Crystal record: InB2AlSb4 (R3m)

This crystal was built from InGa2AlSb4 (R3m; itself made from GaSb by substitution) by replacing Ga by B.

We optimised the atoms and lattice with plane-wave r2SCAN in our DFT code, keeping the symmetry. For comparison we relaxed it with PBEsol (our DFT code) and GAM (VASP).

Computing times, on virtual CPUs of a shared AMD EPYC server
Method | k-points | One run
r2SCAN (our DFT code) | 10×10×10 | 3.2 min on 1 CPU
PBEsol (our DFT code) | 10×10×10 | 1.8 min on 1 CPU
GAM (VASP) | 10×10×10 | not given
HISS (our DFT code) | 6×6×6 | 66 s on 6 CPUs
HSE06 (our DFT code) | 6×6×6 | 66 s on 6 CPUs
One run is the wall time to compute the 8-atom cell from scratch, at fixed geometry with those k-points, plus any analysis of its bands, orbitals and charges, which differs between methods.

A machine-learned potential finds that this structure, once disturbed, distorts and gains at least 79 meV per atom. GAM is a nonseparable gradient functional of the Minnesota family, made for molecules, including those with transition metals. The density of states is a broadened average over interpolated bands, and can be 20% or more from the value at the Fermi level itself.

Method | Formation energy (eV/atom) | Volume per atom (Å³) | Density of states at E_F (states/eV per atom)
r2SCAN | 0.283 | 24.91 | 0.10
PBEsol | 0.372 | 24.29 | 0.20
GAM | 0.611 | 25.76 | 0.12

It has no band gap in r2SCAN. The machine-learned potential SevenNet-0 has no result, as it relaxes the crystal to another structure.

In r2SCAN it is unstable against its elements.

Trigonal, R3m (No. 160, hexagonal axes), with a = 4.092 Å, c = 41.215 Å
Al 3a (0, 0, 0.2569)
B 3a (0, 0, 0.0054), 3a (0, 0, 0.7437)
In 3a (0, 0, 0.4975)
Sb 3a (0, 0, 0.0606), 3a (0, 0, 0.7990), 3a (0, 0, 0.5650), 3a (0, 0, 0.3219)